Relaxed structures: Nb3Ta3PtAl

Biaxial strain was applied to Nb3Ta3PtAl in the (0001) plane. Positive strain is tensile. Indices refer to the conventional cell of the ordered crystal (R3). On the cubic axes of the simpler crystal in which Nb and Ta aren't told apart, (0001) is of the type {111}. The atoms and the rest of the lattice relaxed, so that the only stress is the imposed one.

Nb3Ta3PtAl (R3), +0.75% biaxial strain in the (0001) plane, relaxed in r2SCAN (VASP):
{"group": "R3", "cell": {"a": 7.372, "c": 8.894}, "sites": [["Al", "3a", 0, 0, 0.0002], ["Nb", "9b", 0.0829, 0.6677, 0.4165], ["Pt", "3a", 0, 0, 0.4979], ["Ta", "9b", 0.001, 0.2508, 0.2508]]}

Nb3Ta3PtAl (R3), +0.75% biaxial strain in the (0001) plane, relaxed in PBEsol (VASP):
{"group": "R3", "cell": {"a": 7.32, "c": 8.83}, "sites": [["Al", "3a", 0, 0, 0.9999], ["Nb", "9b", 0.0828, 0.6676, 0.4165], ["Pt", "3a", 0, 0, 0.4983], ["Ta", "9b", 0.0014, 0.2511, 0.2508]]}

Nb3Ta3PtAl (R3), +1.5% biaxial strain in the (0001) plane, relaxed in r2SCAN (VASP):
{"group": "R3", "cell": {"a": 7.427, "c": 8.828}, "sites": [["Al", "3a", 0, 0, 0.0001], ["Nb", "9b", 0.0823, 0.6678, 0.4166], ["Pt", "3a", 0, 0, 0.4979], ["Ta", "9b", 0.0011, 0.2514, 0.2507]]}

Nb3Ta3PtAl (R3), +1.5% biaxial strain in the (0001) plane, relaxed in PBEsol (VASP):
{"group": "R3", "cell": {"a": 7.375, "c": 8.762}, "sites": [["Al", "3a", 0, 0, 0.9999], ["Nb", "9b", 0.0821, 0.6677, 0.4166], ["Pt", "3a", 0, 0, 0.4983], ["Ta", "9b", 0.0015, 0.2518, 0.2507]]}

Nb3Ta3PtAl (R3), +2.25% biaxial strain in the (0001) plane, relaxed in r2SCAN (VASP):
{"group": "R3", "cell": {"a": 7.482, "c": 8.763}, "sites": [["Al", "3a", 0, 0, 0.0001], ["Nb", "9b", 0.0814, 0.6678, 0.4166], ["Pt", "3a", 0, 0, 0.4979], ["Ta", "9b", 0.001, 0.252, 0.2508]]}

Nb3Ta3PtAl (R3), +2.25% biaxial strain in the (0001) plane, relaxed in PBEsol (VASP):
{"group": "R3", "cell": {"a": 7.429, "c": 8.695}, "sites": [["Al", "3a", 0, 0, 0.9999], ["Nb", "9b", 0.0813, 0.6678, 0.4166], ["Pt", "3a", 0, 0, 0.4983], ["Ta", "9b", 0.0015, 0.2526, 0.2507]]}

Nb3Ta3PtAl (R3), +2.25% biaxial strain in the (0001) plane, other dimensions held, relaxed in r2SCAN (VASP):
{"group": "R3", "cell": {"a": 7.482, "c": 8.96}, "sites": [["Al", "3a", 0, 0, 0.0002], ["Nb", "9b", 0.0823, 0.6677, 0.4164], ["Pt", "3a", 0, 0, 0.4975], ["Ta", "9b", 0.001, 0.251, 0.251]]}

Nb3Ta3PtAl (R3), +2.25% biaxial strain in the (0001) plane, other dimensions held, relaxed in PBEsol (VASP):
{"group": "R3", "cell": {"a": 7.429, "c": 8.898}, "sites": [["Al", "3a", 0, 0, 0.9999], ["Nb", "9b", 0.0824, 0.6677, 0.4165], ["Pt", "3a", 0, 0, 0.4979], ["Ta", "9b", 0.0016, 0.2515, 0.2509]]}
